Relaxed structures: Ca2MnAlO5

In Ca2MnAlO5, one O atom in 20 (next to 2 Al) was replaced by N or Cl. All runs used one cell of 36 atoms, in which the atoms and the lattice relaxed.

Ca2MnAlO5 (Ima2), spin-polarized, relaxed in r2SCAN:
{"group": "Ima2", "cell": {"a": 14.583, "b": 5.561, "c": 5.287}, "sites": [["Al", "4b", 0.25, 0.0748, 0.0344], ["Ca", "8c", 0.1101, 0.5302, 0.0015], ["Mn", "4a", 0, 0, 0.9919], ["O", "4b", 0.25, 0.1441, 0.3677], ["O", "8c", 0.0131, 0.2465, 0.2434], ["O", "8c", 0.147, 0.5694, 0.4646]]}

Ca2MnAlO5 (Ima2), spin-polarized, relaxed in HSE06:
{"group": "Ima2", "cell": {"a": 14.955, "b": 5.475, "c": 5.242}, "sites": [["Al", "4b", 0.25, 0.5712, 0.0325], ["Ca", "8c", 0.1121, 0.0273, 0.0029], ["Mn", "4a", 0, 0, 0.4933], ["O", "4b", 0.25, 0.6413, 0.3682], ["O", "8c", 0.0127, 0.7469, 0.2442], ["O", "8c", 0.1487, 0.0694, 0.4624]]}

Ca2MnAlO5 (Ima2), spin-polarized, relaxed in HISS:
{"group": "Ima2", "cell": {"a": 14.913, "b": 5.457, "c": 5.223}, "sites": [["Al", "4b", 0.25, 0.0715, 0.4667], ["Ca", "8c", 0.1119, 0.5271, 0.4978], ["Mn", "4a", 0, 0, 0.5073], ["O", "4b", 0.25, 0.1414, 0.1311], ["O", "8c", 0.0122, 0.2472, 0.2565], ["O", "8c", 0.1488, 0.5678, 0.0367]]}

N substituting for O (next to 2 Al) in Ca2MnAlO5 (Ima2), 1 in 20, spin-polarized, relaxed in r2SCAN:
36
Lattice="0 5.637 5.3757 0 -5.5902 5.3264 7.0576 -2.7951 2.6632" pbc="T T T"
N 3.529 -2.003 1.958
O 2.009 0.42 2.6
Al 3.529 -0.473 2.876
O 0.192 -1.371 3.973
O 6.866 -1.371 3.973
O 3.529 -0.775 4.684
O 2.012 2.462 5.104
O 2.03 -3.186 5.207
O 5.027 -3.186 5.207
Mn 0.006 -2.788 5.296
Mn 7.051 -2.788 5.296
Ca 1.547 0.224 5.318
Ca 5.511 0.224 5.318
Ca 1.567 -5.456 5.375
Ca 5.491 -5.456 5.375
Al 3.529 -2.338 5.533
O 0.227 -1.393 6.635
O 6.831 -1.393 6.635
O 0.181 4.216 6.667
O 3.529 -1.951 7.289
O 2.017 0.404 7.82
O 5.04 0.404 7.82
O 5.049 -5.17 7.926
Ca 1.553 -2.939 8.027
Ca 5.505 -2.939 8.027
Mn 0.007 0.044 7.961
Mn 7.05 0.044 7.961
Ca 1.571 2.676 8.028
Ca 5.486 2.676 8.028
Al 3.529 -0.401 8.181
O 0.193 -1.331 9.302
O 6.865 -1.331 9.302
O 3.529 -0.784 9.918
O 5.046 -3.128 10.431
Al 3.529 -2.318 10.902
O 6.876 -1.375 11.993

N substituting for O (next to 2 Al) in Ca2MnAlO5 (Ima2), 1 in 20, spin-polarized, relaxed in HISS:
36
Lattice="0 5.7144 5.4727 0 -5.5109 5.2589 6.995 -2.7555 2.6295" pbc="T T T"
N 3.498 -1.912 1.901
O 1.965 0.452 2.631
Al 3.498 -0.426 2.876
O 0.207 -1.322 3.961
O 6.788 -1.322 3.961
O 3.498 -0.722 4.671
O 1.998 -3.105 5.203
O 4.997 -3.105 5.203
O 2.006 2.531 5.181
Ca 1.555 -5.404 5.3
Ca 5.441 -5.404 5.3
Mn 0.01 -2.708 5.276
Mn 6.985 -2.708 5.276
Ca 1.547 0.311 5.353
Ca 5.448 0.311 5.353
Al 3.498 -2.266 5.525
O 0.227 -1.199 6.694
O 6.768 -1.199 6.694
O 0.162 4.217 6.679
O 3.498 -1.828 7.27
O 2.013 0.538 7.816
O 4.983 0.538 7.816
O 5.03 -5.059 7.89
Ca 1.535 -2.811 8.039
Ca 5.46 -2.811 8.039
Mn 0.02 0.153 7.983
Mn 6.975 0.153 7.983
Ca 1.558 2.785 8.059
Ca 5.437 2.785 8.059
Al 3.498 -0.286 8.173
O 0.226 -1.202 9.305
O 6.769 -1.202 9.305
O 3.498 -0.644 9.9
O 4.989 -2.98 10.44
Al 3.498 -2.151 10.902
O 6.833 -1.294 11.938

Cl substituting for O (next to 2 Al) in Ca2MnAlO5 (Ima2), 1 in 20, spin-polarized, relaxed in r2SCAN:
36
Lattice="0 5.5545 5.3803 0 -5.5303 5.3548 7.5771 -2.7652 2.6774" pbc="T T T"
O 2.283 0.45 2.443
Mn 0.091 0.007 2.697
Al 3.789 -0.059 3.076
O 0.15 -1.364 4.036
O 7.427 -1.364 4.036
O 3.789 -0.689 4.728
O 2.277 2.306 4.914
O 2.274 -3.121 5.159
O 5.303 -3.121 5.159
Ca 1.739 -5.342 5.393
Ca 5.838 -5.342 5.393
Mn 0.07 2.758 5.355
Al 3.789 -2.334 5.539
Ca 1.632 0.14 5.501
Ca 5.945 0.14 5.501
O 0.187 -1.4 6.703
O 7.39 -1.4 6.703
O 0.273 4.138 6.727
O 3.789 -1.939 7.315
Cl 3.789 3.382 7.395
O 5.294 -5.08 7.798
O 2.253 0.416 7.851
O 5.324 0.416 7.851
Ca 1.621 -2.866 7.975
Ca 5.956 -2.866 7.975
Mn 7.486 -5.524 8.052
Al 3.789 -0.344 8.175
Ca 1.419 2.542 8.238
Ca 6.158 2.542 8.238
O 0.161 -1.346 9.39
O 7.416 -1.346 9.39
O 3.789 -0.776 9.949
O 5.3 -3.224 10.269
Al 3.789 -2.462 10.452
Mn 7.507 -2.772 10.709
O 7.304 -1.393 12.082

Cl substituting for O (next to 2 Al) in Ca2MnAlO5 (Ima2), 1 in 20, spin-polarized, relaxed in HISS:
36
Lattice="0 5.5456 5.3816 0 -5.5123 5.3467 7.5593 -2.7561 2.6733" pbc="T T T"
O 0.268 -1.367 1.37
O 2.285 0.454 2.455
Mn 0.08 0.005 2.694
Al 3.78 -0.052 3.082
O 0.143 -1.363 4.024
O 7.416 -1.363 4.024
O 3.78 -0.689 4.72
O 2.279 2.307 4.915
O 2.277 -3.108 5.149
O 5.282 -3.108 5.149
Ca 1.741 -5.325 5.396
Ca 5.819 -5.325 5.396
Mn 0.072 2.761 5.353
Al 3.78 -2.324 5.533
Ca 1.628 0.148 5.504
Ca 5.931 0.148 5.504
O 7.291 -6.879 6.717
O 0.184 -1.432 6.667
O 7.375 -1.432 6.667
O 3.78 -1.923 7.301
Cl 3.78 3.394 7.383
O 5.275 -5.059 7.802
O 2.253 0.415 7.844
O 5.306 0.415 7.844
Mn 7.479 -5.507 8.041
Ca 1.618 -2.851 7.977
Ca 5.942 -2.851 7.977
Al 3.78 -0.338 8.165
Ca 1.423 2.54 8.232
Ca 6.136 2.54 8.232
O 0.15 -1.336 9.38
O 7.409 -1.336 9.38
O 3.78 -0.775 9.931
O 5.28 -3.205 10.262
Al 3.78 -2.448 10.44
Mn 7.487 -2.752 10.7
